Relaxed structures: Zr3N4

In Zr3N4, one Zr atom in 12 was replaced by K or Re. All runs used one cell of 28 atoms, in which the atoms and the lattice relaxed.

Zr3N4 (I-43d), relaxed in BEEF-vdW (VASP):
{"group": "I-43d", "cell": {"a": 6.806}, "sites": [["N", "16c", 0.0648, 0.4352, 0.5648], ["Zr", "12b", 0, 0.25, 0.875]]}

K substituting for Zr in Zr3N4 (I-43d), 1 in 12, relaxed in r2SCAN (our DFT code):
{"group": "P-4", "cell": {"a": 6.794, "c": 6.974}, "sites": [["K", "1a", 0, 0, 0], ["N", "4h", 0.0421, 0.6004, 0.9395], ["N", "4h", 0.071, 0.807, 0.3239], ["N", "4h", 0.1859, 0.4395, 0.5616], ["N", "4h", 0.3159, 0.4142, 0.1919], ["Zr", "1d", 0.5, 0.5, 0.5], ["Zr", "2g", 0, 0.5, 0.2571], ["Zr", "4h", 0.1135, 0.7496, 0.6246], ["Zr", "4h", 0.272, 0.3827, 0.858]]}

K substituting for Zr in Zr3N4 (I-43d), 1 in 12, relaxed in PBEsol (our DFT code):
{"group": "P-4", "cell": {"a": 6.735, "c": 6.894}, "sites": [["K", "1a", 0, 0, 0], ["N", "4h", 0.0439, 0.599, 0.9422], ["N", "4h", 0.0751, 0.81, 0.321], ["N", "4h", 0.1822, 0.4359, 0.5584], ["N", "4h", 0.318, 0.4115, 0.1956], ["Zr", "1d", 0.5, 0.5, 0.5], ["Zr", "2g", 0, 0.5, 0.2622], ["Zr", "4h", 0.1146, 0.7503, 0.6259], ["Zr", "4h", 0.2721, 0.378, 0.8589]]}

K substituting for Zr in Zr3N4 (I-43d), 1 in 12, relaxed in BEEF-vdW (VASP):
{"group": "P-4", "cell": {"a": 6.826, "c": 7.034}, "sites": [["K", "1a", 0, 0, 0], ["N", "4h", 0.0413, 0.6009, 0.9396], ["N", "4h", 0.0708, 0.8071, 0.3246], ["N", "4h", 0.1859, 0.4396, 0.5615], ["N", "4h", 0.3154, 0.4142, 0.1926], ["Zr", "1d", 0.5, 0.5, 0.5], ["Zr", "2g", 0, 0.5, 0.2575], ["Zr", "4h", 0.1123, 0.7496, 0.6235], ["Zr", "4h", 0.2725, 0.3854, 0.857]]}

Re substituting for Zr in Zr3N4 (I-43d), 1 in 12, spin-polarized, relaxed in r2SCAN (our DFT code):
28
Lattice="-6.8957 0.0774 0 0.0767 -6.6897 0 0 0 6.7761" pbc="T T T"
Zr -1.645 -2.667 0.033
Zr -5.244 -0.589 0.033
N -3.757 -3.093 0.543
N -3.132 -0.163 0.543
N -5.569 -5.346 1.18
N -1.243 -4.6 1.18
Re -3.406 -4.973 1.26
Zr -0.86 -6.646 1.679
Zr -5.953 -3.3 1.679
N -1.362 -2.076 2.116
N -5.527 -1.18 2.116
Zr -3.445 -1.628 2.585
N -2.89 -6.17 2.996
N -3.923 -3.775 2.996
Zr -5.11 -5.827 3.337
Zr -1.702 -4.119 3.337
N -0.319 -6.299 3.761
N -6.493 -3.647 3.761
Zr 0.003 -1.667 4.295
N -2.185 -2.049 4.709
N -4.704 -1.207 4.709
Zr -2.594 -6.621 5.171
Zr -4.218 -3.324 5.171
N -4.766 -5.391 5.413
N -2.047 -4.555 5.413
Zr 0.042 -5.012 5.803
N -6.383 -2.831 6.345
N -0.506 -0.425 6.345

Re substituting for Zr in Zr3N4 (I-43d), 1 in 12, spin-polarized, relaxed in PBEsol (our DFT code):
28
Lattice="-6.7675 0.0332 -0.0002 0.0332 -6.6127 0 0.0002 0 6.7328" pbc="T T T"
Zr -1.66 -2.599 0.019
Zr -5.122 -0.664 0.019
N -3.756 -3.017 0.568
N -3.026 -0.245 0.568
N -5.505 -5.328 1.138
N -1.244 -4.547 1.138
Re -3.374 -4.937 1.222
Zr -0.864 -6.597 1.671
Zr -5.884 -3.278 1.671
N -1.283 -2.111 2.138
N -5.499 -1.151 2.138
Zr -3.391 -1.631 2.587
N -2.852 -6.093 2.941
N -3.896 -3.783 2.941
Zr -5.073 -5.769 3.322
Zr -1.676 -4.106 3.323
N -0.418 -6.176 3.789
N -6.33 -3.699 3.789
Zr -0.007 -1.648 4.253
N -2.18 -2.065 4.625
N -4.602 -1.198 4.625
Zr -2.583 -6.545 5.123
Zr -4.165 -3.331 5.124
N -4.66 -5.408 5.426
N -2.088 -4.467 5.426
Zr 0.009 -4.954 5.8
N -6.254 -2.806 6.278
N -0.527 -0.457 6.278

Re substituting for Zr in Zr3N4 (I-43d), 1 in 12, spin-polarized, relaxed in BEEF-vdW (VASP):
28
Lattice="-6.9295 0.0759 0 0.0753 -6.719 0 0 0 6.8069" pbc="T T T"
Zr -1.653 -2.681 0.036
Zr -5.271 -0.592 0.036
N -3.779 -3.093 0.545
N -3.145 -0.179 0.545
N -5.602 -5.37 1.183
N -1.246 -4.621 1.183
Re -3.424 -4.996 1.26
Zr -0.869 -6.676 1.689
Zr -5.979 -3.316 1.689
N -1.366 -2.087 2.127
N -5.557 -1.185 2.127
Zr -3.462 -1.636 2.594
N -2.9 -6.2 3.008
N -3.948 -3.791 3.008
Zr -5.137 -5.856 3.352
Zr -1.711 -4.135 3.352
N -0.321 -6.326 3.777
N -6.527 -3.666 3.777
Zr 0.003 -1.674 4.317
N -2.196 -2.057 4.729
N -4.728 -1.215 4.729
Zr -2.612 -6.652 5.197
Zr -4.237 -3.339 5.197
N -4.787 -5.416 5.439
N -2.061 -4.575 5.439
Zr 0.041 -5.034 5.827
N -6.413 -2.845 6.373
N -0.511 -0.427 6.373

Re substituting for Zr in Zr3N4 (I-43d), 1 in 12, spin-polarized, relaxed in HISS (our DFT code):
28
Lattice="-6.848 0.0751 0 0.0743 -6.6466 0 0 0 6.7215" pbc="T T T"
Zr -1.643 -2.653 0.03
Zr -5.199 -0.584 0.03
N -3.738 -3.059 0.542
N -3.104 -0.178 0.542
N -5.54 -5.313 1.179
Re -3.384 -4.942 1.244
N -1.228 -4.57 1.179
Zr -0.849 -6.608 1.66
Zr -5.919 -3.276 1.66
N -1.346 -2.066 2.099
N -5.497 -1.172 2.099
Zr -3.421 -1.619 2.546
N -2.885 -6.13 2.97
N -3.883 -3.753 2.97
Zr -5.08 -5.786 3.313
Zr -1.688 -4.097 3.313
N -0.329 -6.256 3.741
N -6.439 -3.628 3.741
Zr 0.003 -1.656 4.26
N -2.172 -2.043 4.669
N -4.67 -1.194 4.669
Zr -2.568 -6.583 5.122
Zr -4.2 -3.3 5.122
N -4.731 -5.355 5.374
N -2.037 -4.529 5.374
Zr 0.04 -4.979 5.761
N -6.348 -2.815 6.294
N -0.495 -0.422 6.294
